Relaxed structures: ZrH2

In ZrH2, a fraction x of the Zr atoms was replaced by Hf. Every composition used one cell of 12 atoms with 4 of these sites, and the atoms and the lattice relaxed.

ZrH2 (I4/mmm), relaxed in r2SCAN (VASP):
{"group": "I4/mmm", "cell": {"a": 3.524, "c": 4.42}, "sites": [["H", "4d", 0, 0.5, 0.25], ["Zr", "2a", 0, 0, 0]]}

ZrH2 (I4/mmm), relaxed in OFR2 (VASP):
{"group": "I4/mmm", "cell": {"a": 3.512, "c": 4.377}, "sites": [["H", "4d", 0, 0.5, 0.25], ["Zr", "2a", 0, 0, 0]]}

HfZr3H8 (I4/mmm), relaxed in PBEsol (VASP):
{"group": "I4/mmm", "cell": {"a": 4.951, "c": 8.62}, "sites": [["H", "16m", 0.247, 0.247, 0.1238], ["Hf", "2a", 0, 0, 0], ["Zr", "2b", 0, 0, 0.5], ["Zr", "4d", 0, 0.5, 0.25]]}

HfZr3H8 (I4/mmm), relaxed in LDA (Quantum ESPRESSO):
{"group": "I4/mmm", "cell": {"a": 4.922, "c": 8.569}, "sites": [["H", "16m", 0.2471, 0.2471, 0.1239], ["Hf", "2a", 0, 0, 0], ["Zr", "2b", 0, 0, 0.5], ["Zr", "4d", 0, 0.5, 0.25]]}

HfZr3H8 (I4/mmm), relaxed in OFR2 (VASP):
{"group": "I4/mmm", "cell": {"a": 4.944, "c": 8.699}, "sites": [["H", "16m", 0.2465, 0.2465, 0.1237], ["Hf", "2a", 0, 0, 0], ["Zr", "2b", 0, 0, 0.5], ["Zr", "4d", 0, 0.5, 0.25]]}

HfZrH4 (P4/mmm), relaxed in r2SCAN (VASP):
{"group": "P4/mmm", "cell": {"a": 3.488, "c": 4.365}, "sites": [["H", "4i", 0, 0.5, 0.2444], ["Hf", "1a", 0, 0, 0], ["Zr", "1d", 0.5, 0.5, 0.5]]}

HfZrH4 (P4/mmm), relaxed in PBEsol (VASP):
{"group": "P4/mmm", "cell": {"a": 3.485, "c": 4.289}, "sites": [["H", "4i", 0, 0.5, 0.2454], ["Hf", "1a", 0, 0, 0], ["Zr", "1d", 0.5, 0.5, 0.5]]}

HfZrH4 (P4/mmm), relaxed in LDA (Quantum ESPRESSO):
{"group": "P4/mmm", "cell": {"a": 3.465, "c": 4.265}, "sites": [["H", "4i", 0, 0.5, 0.2456], ["Hf", "1a", 0, 0, 0], ["Zr", "1d", 0.5, 0.5, 0.5]]}

HfZrH4 (P4/mmm), relaxed in OFR2 (VASP):
{"group": "P4/mmm", "cell": {"a": 3.478, "c": 4.325}, "sites": [["H", "4i", 0, 0.5, 0.2447], ["Hf", "1a", 0, 0, 0], ["Zr", "1d", 0.5, 0.5, 0.5]]}

Hf3ZrH8 (I4/mmm), relaxed in PBEsol (VASP):
{"group": "I4/mmm", "cell": {"a": 4.913, "c": 8.509}, "sites": [["H", "16m", 0.2471, 0.2471, 0.3739], ["Hf", "2b", 0, 0, 0.5], ["Hf", "4d", 0, 0.5, 0.25], ["Zr", "2a", 0, 0, 0]]}

Hf3ZrH8 (I4/mmm), relaxed in LDA (Quantum ESPRESSO):
{"group": "I4/mmm", "cell": {"a": 4.885, "c": 8.464}, "sites": [["H", "16m", 0.2472, 0.2472, 0.3739], ["Hf", "2b", 0, 0, 0.5], ["Hf", "4d", 0, 0.5, 0.25], ["Zr", "2a", 0, 0, 0]]}

Hf3ZrH8 (I4/mmm), relaxed in OFR2 (VASP):
{"group": "I4/mmm", "cell": {"a": 4.901, "c": 8.574}, "sites": [["H", "16m", 0.2467, 0.2467, 0.3737], ["Hf", "2b", 0, 0, 0.5], ["Hf", "4d", 0, 0.5, 0.25], ["Zr", "2a", 0, 0, 0]]}

HfH2 (I4/mmm), relaxed in OFR2 (VASP):
{"group": "I4/mmm", "cell": {"a": 3.453, "c": 4.252}, "sites": [["H", "4d", 0, 0.5, 0.25], ["Hf", "2a", 0, 0, 0]]}
